Relaxed structures: Ga4NP2Sb

In Ga4NP2Sb, every Sb atom was replaced by As or Bi. Each began in the structure of Ga4NP2Sb, and the atoms and the lattice relaxed within its symmetry.

Ga4NP2Sb (Pmm2), relaxed in rev-vdW-DF2 (VASP):
{"group": "Pmm2", "cell": {"a": 3.762, "b": 3.872, "c": 10.92}, "sites": [["Ga", "1a", 0, 0, 0.0597], ["Ga", "1a", 0, 0, 0.4814], ["Ga", "1d", 0.5, 0.5, 0.2293], ["Ga", "1d", 0.5, 0.5, 0.7359], ["N", "1b", 0, 0.5, 0.142], ["P", "1b", 0, 0.5, 0.6073], ["P", "1c", 0.5, 0, 0.3533], ["Sb", "1c", 0.5, 0, 0.8911]]}

Ga4NP2Sb (Pmm2), relaxed in r2SCAN+D3(BJ)+SOC (our DFT code):
{"group": "Pmm2", "cell": {"a": 3.784, "b": 3.815, "c": 10.669}, "sites": [["Ga", "1a", 0, 0, 0.0557], ["Ga", "1a", 0, 0, 0.4812], ["Ga", "1d", 0.5, 0.5, 0.2271], ["Ga", "1d", 0.5, 0.5, 0.7373], ["N", "1b", 0, 0.5, 0.142], ["P", "1b", 0, 0.5, 0.6093], ["P", "1c", 0.5, 0, 0.3534], ["Sb", "1c", 0.5, 0, 0.894]]}

Ga4NP2Sb (Pmm2), relaxed in HISS+SOC (our DFT code):
{"group": "Pmm2", "cell": {"a": 3.795, "b": 3.8, "c": 10.628}, "sites": [["Ga", "1a", 0, 0, 0.0538], ["Ga", "1a", 0, 0, 0.4813], ["Ga", "1d", 0.5, 0.5, 0.2264], ["Ga", "1d", 0.5, 0.5, 0.7382], ["N", "1b", 0, 0.5, 0.1415], ["P", "1b", 0, 0.5, 0.6103], ["P", "1c", 0.5, 0, 0.3535], ["Sb", "1c", 0.5, 0, 0.8951]]}

Ga4NP2Sb (Pmm2), relaxed in LDA (CP2K):
{"group": "Pmm2", "cell": {"a": 3.71, "b": 3.82, "c": 10.732}, "sites": [["Ga", "1a", 0, 0, 0.0593], ["Ga", "1a", 0, 0, 0.4818], ["Ga", "1d", 0.5, 0.5, 0.2287], ["Ga", "1d", 0.5, 0.5, 0.737], ["N", "1b", 0, 0.5, 0.1411], ["P", "1b", 0, 0.5, 0.6079], ["P", "1c", 0.5, 0, 0.353], ["Sb", "1c", 0.5, 0, 0.8913]]}

Ga4NP2As (Pmm2), relaxed in r2SCAN+D3(BJ)+SOC (our DFT code):
{"group": "Pmm2", "cell": {"a": 3.724, "b": 3.725, "c": 10.39}, "sites": [["As", "1b", 0, 0.5, 0.104], ["Ga", "1a", 0, 0, 0.5137], ["Ga", "1a", 0, 0, 0.9612], ["Ga", "1d", 0.5, 0.5, 0.246], ["Ga", "1d", 0.5, 0.5, 0.7793], ["N", "1c", 0.5, 0, 0.8699], ["P", "1b", 0, 0.5, 0.6464], ["P", "1c", 0.5, 0, 0.3797]]}

Ga4NP2As (Pmm2), relaxed in HISS+SOC (our DFT code):
{"group": "Pmm2", "cell": {"a": 3.717, "b": 3.717, "c": 10.395}, "sites": [["As", "1b", 0, 0.5, 0.1037], ["Ga", "1a", 0, 0, 0.5137], ["Ga", "1a", 0, 0, 0.9612], ["Ga", "1d", 0.5, 0.5, 0.2458], ["Ga", "1d", 0.5, 0.5, 0.7796], ["N", "1c", 0.5, 0, 0.87], ["P", "1b", 0, 0.5, 0.6466], ["P", "1c", 0.5, 0, 0.3795]]}

Ga4NP2Bi (Pmm2), relaxed in rev-vdW-DF2 (VASP) (doubtful: the k-mesh, or the interpolation on it, may be too coarse):
{"group": "Pmm2", "cell": {"a": 3.653, "b": 3.899, "c": 11.575}, "sites": [["Bi", "1c", 0.5, 0, 0.8852], ["Ga", "1a", 0, 0, 0.0811], ["Ga", "1a", 0, 0, 0.4783], ["Ga", "1d", 0.5, 0.5, 0.236], ["Ga", "1d", 0.5, 0.5, 0.7215], ["N", "1b", 0, 0.5, 0.1472], ["P", "1b", 0, 0.5, 0.5968], ["P", "1c", 0.5, 0, 0.3539]]}

Ga4NP2Bi (Pmm2), relaxed in r2SCAN+D3(BJ)+SOC (our DFT code) (doubtful: the k-mesh, or the interpolation on it, may be too coarse):
{"group": "Pmm2", "cell": {"a": 3.642, "b": 3.868, "c": 11.321}, "sites": [["Bi", "1c", 0.5, 0, 0.887], ["Ga", "1a", 0, 0, 0.0796], ["Ga", "1a", 0, 0, 0.4785], ["Ga", "1d", 0.5, 0.5, 0.2341], ["Ga", "1d", 0.5, 0.5, 0.7235], ["N", "1b", 0, 0.5, 0.1458], ["P", "1b", 0, 0.5, 0.5984], ["P", "1c", 0.5, 0, 0.3532]]}

Ga4NP2Bi (Pmm2), relaxed in HISS+SOC (our DFT code) (doubtful: the k-mesh, or the interpolation on it, may be too coarse):
{"group": "Pmm2", "cell": {"a": 3.633, "b": 3.903, "c": 11.182}, "sites": [["Bi", "1c", 0.5, 0, 0.8855], ["Ga", "1a", 0, 0, 0.0785], ["Ga", "1a", 0, 0, 0.4794], ["Ga", "1d", 0.5, 0.5, 0.2334], ["Ga", "1d", 0.5, 0.5, 0.7265], ["N", "1b", 0, 0.5, 0.1453], ["P", "1b", 0, 0.5, 0.5993], ["P", "1c", 0.5, 0, 0.3521]]}

Ga4NP2Bi (Pmm2), relaxed in LDA (CP2K) (doubtful: the k-mesh, or the interpolation on it, may be too coarse):
{"group": "Pmm2", "cell": {"a": 3.597, "b": 3.879, "c": 11.23}, "sites": [["Bi", "1c", 0.5, 0, 0.8853], ["Ga", "1a", 0, 0, 0.08], ["Ga", "1a", 0, 0, 0.4796], ["Ga", "1d", 0.5, 0.5, 0.2346], ["Ga", "1d", 0.5, 0.5, 0.7253], ["N", "1b", 0, 0.5, 0.1447], ["P", "1b", 0, 0.5, 0.5981], ["P", "1c", 0.5, 0, 0.3524]]}

Ga4NP2As (Pmm2), held on the lattice of Ga4NP2Sb, relaxed in r2SCAN (our DFT code):
{"group": "Pmm2", "cell": {"a": 3.802, "b": 3.831, "c": 10.723}, "sites": [["As", "1c", 0.5, 0, 0.8949], ["Ga", "1a", 0, 0, 0.037], ["Ga", "1a", 0, 0, 0.487], ["Ga", "1d", 0.5, 0.5, 0.2227], ["Ga", "1d", 0.5, 0.5, 0.7539], ["N", "1b", 0, 0.5, 0.1302], ["P", "1b", 0, 0.5, 0.6201], ["P", "1c", 0.5, 0, 0.3543]]}

Ga4NP2As (Pmm2), held on the lattice of Ga4NP2Sb, relaxed in PBEsol (our DFT code):
{"group": "Pmm2", "cell": {"a": 3.731, "b": 3.845, "c": 10.808}, "sites": [["As", "1c", 0.5, 0, 0.8937], ["Ga", "1a", 0, 0, 0.038], ["Ga", "1a", 0, 0, 0.4877], ["Ga", "1d", 0.5, 0.5, 0.2231], ["Ga", "1d", 0.5, 0.5, 0.7542], ["N", "1b", 0, 0.5, 0.1304], ["P", "1b", 0, 0.5, 0.6192], ["P", "1c", 0.5, 0, 0.3537]]}

Ga4NP2As (Pmm2), held on the lattice of Ga4NP2Sb, relaxed in HSE06 (our DFT code):
{"group": "Pmm2", "cell": {"a": 3.819, "b": 3.83, "c": 10.703}, "sites": [["As", "1c", 0.5, 0, 0.8956], ["Ga", "1a", 0, 0, 0.0378], ["Ga", "1a", 0, 0, 0.4866], ["Ga", "1d", 0.5, 0.5, 0.2217], ["Ga", "1d", 0.5, 0.5, 0.7539], ["N", "1b", 0, 0.5, 0.1302], ["P", "1b", 0, 0.5, 0.6202], ["P", "1c", 0.5, 0, 0.3539]]}

Ga4NP2As (Pmm2), held on the lattice of Ga4NP2Sb, relaxed in HISS+SOC (our DFT code):
{"group": "Pmm2", "cell": {"a": 3.795, "b": 3.801, "c": 10.628}, "sites": [["As", "1c", 0.5, 0, 0.8956], ["Ga", "1a", 0, 0, 0.0375], ["Ga", "1a", 0, 0, 0.4866], ["Ga", "1d", 0.5, 0.5, 0.2218], ["Ga", "1d", 0.5, 0.5, 0.754], ["N", "1b", 0, 0.5, 0.1301], ["P", "1b", 0, 0.5, 0.6204], ["P", "1c", 0.5, 0, 0.354]]}

Ga4NP2As (Pmm2), held on the lattice of Ga4NP2Sb, relaxed in LDA (CP2K):
{"group": "Pmm2", "cell": {"a": 3.712, "b": 3.82, "c": 10.732}, "sites": [["As", "1c", 0.5, 0, 0.8935], ["Ga", "1a", 0, 0, 0.0374], ["Ga", "1a", 0, 0, 0.4877], ["Ga", "1d", 0.5, 0.5, 0.2237], ["Ga", "1d", 0.5, 0.5, 0.754], ["N", "1b", 0, 0.5, 0.1304], ["P", "1b", 0, 0.5, 0.6192], ["P", "1c", 0.5, 0, 0.3541]]}
